Relaxed structures: HfTi2N3

In HfTi2N3, one Hf atom in 4 was replaced by Zr, Nb or Sn. All runs used one cell of 24 atoms, in which the atoms and the lattice relaxed.

Zr substituting for Hf in HfTi2N3 (P-3m1), 1 in 4, relaxed in PBE (VASP):
{"group": "P-3m1", "cell": {"a": 6.191, "c": 7.497}, "sites": [["Hf", "3f", 0, 0.5, 0.5], ["N", "1a", 0, 0, 0], ["N", "2d", "1/3", "2/3", 0.3248], ["N", "3e", 0, 0.5, 0], ["N", "6i", 0.1689, 0.3377, 0.6776], ["Ti", "2d", "1/3", "2/3", 0.8432], ["Ti", "6i", 0.1658, 0.3317, 0.1574], ["Zr", "1b", 0, 0, 0.5]]}

Nb substituting for Hf in HfTi2N3 (P-3m1), 1 in 4, relaxed in PBE (VASP):
{"group": "P-3m1", "cell": {"a": 6.156, "c": 7.499}, "sites": [["Hf", "3f", 0, 0.5, 0.5], ["N", "1a", 0, 0, 0], ["N", "2d", "1/3", "2/3", 0.3244], ["N", "3e", 0, 0.5, 0], ["N", "6i", 0.1684, 0.3368, 0.677], ["Nb", "1b", 0, 0, 0.5], ["Ti", "2d", "1/3", "2/3", 0.8461], ["Ti", "6i", 0.163, 0.3259, 0.1612]]}

Sn substituting for Hf in HfTi2N3 (P-3m1), 1 in 4, relaxed in PBE (VASP):
{"group": "P-3m1", "cell": {"a": 6.223, "c": 7.53}, "sites": [["Hf", "3f", 0, 0.5, 0.5], ["N", "1a", 0, 0, 0], ["N", "2d", "1/3", "2/3", 0.3274], ["N", "3e", 0, 0.5, 0], ["N", "6i", 0.1673, 0.3346, 0.6755], ["Sn", "1b", 0, 0, 0.5], ["Ti", "2d", "1/3", "2/3", 0.8542], ["Ti", "6i", 0.1711, 0.3422, 0.1535]]}
